Relaxed structures: Co5Ge

In Co5Ge, every Ge atom was replaced by Si or Pb. Each began in the structure of Co5Ge, and the atoms and the lattice relaxed within its symmetry.

Co5Ge (Cmmm), spin-polarized, relaxed in BEEF-vdW (VASP):
{"group": "Cmmm", "cell": {"a": 3.582, "b": 10.707, "c": 3.558}, "sites": [["Co", "2a", 0, 0, 0], ["Co", "4i", 0, 0.3292, 0], ["Co", "4j", 0, 0.1726, 0.5], ["Ge", "2c", 0, 0.5, 0.5]]}

Co5Ge (Cmmm), spin-polarized, relaxed in LDA (GPAW):
{"group": "Cmmm", "cell": {"a": 3.47, "b": 10.422, "c": 3.444}, "sites": [["Co", "2a", 0, 0, 0], ["Co", "4i", 0, 0.3286, 0], ["Co", "4j", 0, 0.1725, 0.5], ["Ge", "2c", 0, 0.5, 0.5]]}

Co5Si (Cmmm), spin-polarized, relaxed in BEEF-vdW (VASP):
{"group": "Cmmm", "cell": {"a": 3.533, "b": 10.551, "c": 3.503}, "sites": [["Co", "2a", 0, 0, 0], ["Co", "4i", 0, 0.3327, 0], ["Co", "4j", 0, 0.1698, 0.5], ["Si", "2c", 0, 0.5, 0.5]]}

Co5Pb (Cmmm), spin-polarized, relaxed in BEEF-vdW (VASP):
{"group": "Cmmm", "cell": {"a": 3.761, "b": 11.164, "c": 3.746}, "sites": [["Co", "2a", 0, 0, 0], ["Co", "4i", 0, 0.3186, 0], ["Co", "4j", 0, 0.1823, 0.5], ["Pb", "2c", 0, 0.5, 0.5]]}

Co5Pb (Cmmm), spin-polarized, relaxed in LDA (GPAW):
{"group": "Cmmm", "cell": {"a": 3.637, "b": 10.811, "c": 3.608}, "sites": [["Co", "2a", 0, 0, 0], ["Co", "4i", 0, 0.3193, 0], ["Co", "4j", 0, 0.1806, 0.5], ["Pb", "2c", 0, 0.5, 0.5]]}

Co5Pb (Cmmm), spin-polarized, relaxed in MS2 (GPAW) (doubtful):
{"group": "Cmmm", "cell": {"a": 3.797, "b": 10.738, "c": 3.796}, "sites": [["Co", "2a", 0, 0, 0], ["Co", "4i", 0, 0.323, 0], ["Co", "4j", 0, 0.1765, 0.5], ["Pb", "2c", 0, 0.5, 0.5]]}

Co5Si (Cmmm), held on the lattice of Co5Ge, spin-polarized, relaxed in PBEsol (VASP):
{"group": "Cmmm", "cell": {"a": 3.511, "b": 10.513, "c": 3.478}, "sites": [["Co", "2a", 0, 0, 0], ["Co", "4i", 0, 0.3315, 0], ["Co", "4j", 0, 0.1706, 0.5], ["Si", "2c", 0, 0.5, 0.5]]}

Co5Si (Cmmm), held on the lattice of Co5Ge, spin-polarized, relaxed in BEEF-vdW (VASP):
{"group": "Cmmm", "cell": {"a": 3.582, "b": 10.706, "c": 3.558}, "sites": [["Co", "2a", 0, 0, 0], ["Co", "4i", 0, 0.3326, 0], ["Co", "4j", 0, 0.1701, 0.5], ["Si", "2c", 0, 0.5, 0.5]]}
